Relaxed structures: NbCo2Al

In NbCo2Al, every Al atom was replaced by Cu or Ga. Each began in the structure of NbCo2Al, and the atoms and the lattice relaxed within its symmetry.

NbCo2Cu (P4/mmm), relaxed in PBEsol (our DFT code):
{"group": "P4/mmm", "cell": {"a": 3.03, "c": 5.318}, "sites": [["Co", "2h", 0.5, 0.5, 0.2587], ["Cu", "1b", 0, 0, 0.5], ["Nb", "1a", 0, 0, 0]]}

NbCo2Cu (P4/mmm), relaxed in PBE (VASP):
{"group": "P4/mmm", "cell": {"a": 3.074, "c": 5.414}, "sites": [["Co", "2h", 0.5, 0.5, 0.2581], ["Cu", "1b", 0, 0, 0.5], ["Nb", "1a", 0, 0, 0]]}

NbCo2Ga (P4/mmm), relaxed in PBE (VASP):
{"group": "P4/mmm", "cell": {"a": 2.807, "c": 6.647}, "sites": [["Co", "2h", 0.5, 0.5, 0.2742], ["Ga", "1b", 0, 0, 0.5], ["Nb", "1a", 0, 0, 0]]}

NbCo2Ga (P4/mmm), relaxed in r2SCAN (our DFT code):
{"group": "P4/mmm", "cell": {"a": 2.775, "c": 6.583}, "sites": [["Co", "2h", 0.5, 0.5, 0.2761], ["Ga", "1b", 0, 0, 0.5], ["Nb", "1a", 0, 0, 0]]}

NbCo2Cu (P4/mmm), held on the lattice of NbCo2Al, relaxed in PBEsol (our DFT code):
{"group": "P4/mmm", "cell": {"a": 2.766, "c": 6.509}, "sites": [["Co", "2h", 0.5, 0.5, 0.2688], ["Cu", "1b", 0, 0, 0.5], ["Nb", "1a", 0, 0, 0]]}

NbCo2Cu (P4/mmm), held on the lattice of NbCo2Al, relaxed in PBE (VASP):
{"group": "P4/mmm", "cell": {"a": 2.803, "c": 6.585}, "sites": [["Co", "2h", 0.5, 0.5, 0.2669], ["Cu", "1b", 0, 0, 0.5], ["Nb", "1a", 0, 0, 0]]}
